Crystal record: Cu2InSb (Pmma)

Cu2InSb was modelled from Ni2InSb (Pmc21; itself made from NiSi by substitution) by replacing Ni by Cu.

PBE: plane-wave DFT (VASP), gave the structure
MACE-MPA-0: machine-learned potential, relaxed for itself

Computing times, on virtual CPUs of a shared server
Method | k-points | One run
PBE (VASP) | 10×6×8 | 3.9 min on 4 CPUs
MACE-MPA-0 | n/a | under 1 s on 1 CPU
One run is the wall time to compute the 8-atom cell from scratch, at fixed geometry with those k-points, plus any analysis of its bands, orbitals and charges, which differs between methods.

The density of states is a broadened average over interpolated bands, and can be 20% or more from the value at the Fermi level itself.

data_Cu2InSb
_symmetry_space_group_name_H-M 'Pmma'
_symmetry_Int_Tables_number 51
_cell_length_a 5.099
_cell_length_b 4.153
_cell_length_c 7.35
_cell_angle_alpha 90
_cell_angle_beta 90
_cell_angle_gamma 90
loop_
_atom_site_label
_atom_site_fract_x
_atom_site_fract_y
_atom_site_fract_z
Cu1 0 0.5 0.5
Cu2 0 0 0
In1 0.25 0 0.6693
Sb1 0.25 0.5 0.1737

At 0 K, MACE-MPA-0 finds no imaginary vibration in a supercell of 32 atoms.

Property | Method and value
Formation energy (eV/atom) | PBE gives 0.008, MACE-MPA-0 gives 0.003
Volume per atom (Å³) | PBE gives 19.45, MACE-MPA-0 gives 19.44
Bulk modulus (GPa) | MACE-MPA-0 gives 69
Density of states at E_F (states/eV per atom) | PBE gives 0.36

It has no band gap in PBE. Local-orbital LDA in the program SIESTA disagrees on the volume per atom, giving 18.02 Å³.